Computed properties of AgCuSi (P-6m2)

AgCuSi was modelled from AgCuGa (P-6m2) by replacing Ga by Si.

How was it computed?
We optimised the atoms and lattice with plane-wave r2SCAN in our DFT code, keeping the symmetry. For comparison we relaxed it with the hybrid HSE06 (our DFT code) and PBEsol (our DFT code).

Computing times, on virtual CPUs of a shared AMD EPYC server
Method | k-points | One run
r2SCAN (our DFT code) | 10×10×14 | 32 s on 1 CPU
r2SCAN (GPAW) | 10×10×14 | not given
PBEsol (our DFT code) | 10×10×14 | 23 s on 1 CPU
r2SCAN-L (VASP) | 10×10×14 | not given
r2SCAN+D3(BJ) (our DFT code) | 10×10×14 | 18 s on 1 CPU
HSE06 (our DFT code) | 8×8×11 | 45 s on 2 CPUs
RPA@r2SCAN (VASP) | n/a | not given
One run is the wall time to compute the 3-atom cell from scratch, at fixed geometry with those k-points, plus any analysis of its bands, orbitals and charges, which differs between methods. The RPA's time for a cell covers about twenty starts of its program, on the primitive cell and several k-meshes, which count as one run.

A machine-learned potential finds that this structure, once disturbed, distorts and gains at least 22 meV per atom. HSE06 tends to make a metal's bands too wide and its moments too large, so a GGA is often nearer to measurement. The density of states is a broadened average over interpolated bands, and can be 20% or more from the value at the Fermi level itself.

Where are the atoms?
The crystal is hexagonal (P-6m2). Its primitive cell in JSON:
{"lattice_angstrom": [[4.1885, 0.0, 0.0], [-2.0943, 3.6274, 0.0], [0.0, 0.0, 2.894]], "species": ["Cu", "Si", "Ag"], "fractional": [[0.0, 0.0, 0.0], [0.6667, 0.3333, 0.0], [0.3333, 0.6667, 0.5]]}

What does the calculation predict?
Property | Method and value
Formation energy (eV/atom) | r2SCAN gives 0.243, HSE06 gives 0.209, PBEsol gives 0.134
Volume per atom (Å³) | r2SCAN gives 14.66, HSE06 gives 14.89, PBEsol gives 14.28
Bulk modulus (GPa) | HSE06 gives 107, PBEsol gives 126
Density of states at E_F (states/eV per atom) | r2SCAN gives 0.28, HSE06 gives 0.23, PBEsol gives 0.28
Shear modulus (GPa) | HSE06 gives 16, PBEsol gives 14
Highest phonon at Γ (cm⁻¹) | HSE06 gives 251, PBEsol gives 272

It has no band gap in r2SCAN. It has none in HSE06 either.

What is known of its stability?
At 0 K, PBEsol finds no imaginary vibration at the zone centre, though the machine-learned potential SevenNet-0 finds it unstable, with imaginary vibration in a supercell of 48 atoms (down to 124i cm⁻¹). In r2SCAN it is unstable against its elements. The RPA's numerical error is about 5 meV per atom in a crystal with a clear gap and 15 in one without, or at times three times that, so it doesn't resolve smaller differences. In RPA@r2SCAN (VASP), at the r2SCAN geometry, this crystal's formation energy from the elements is 0.248 eV/atom.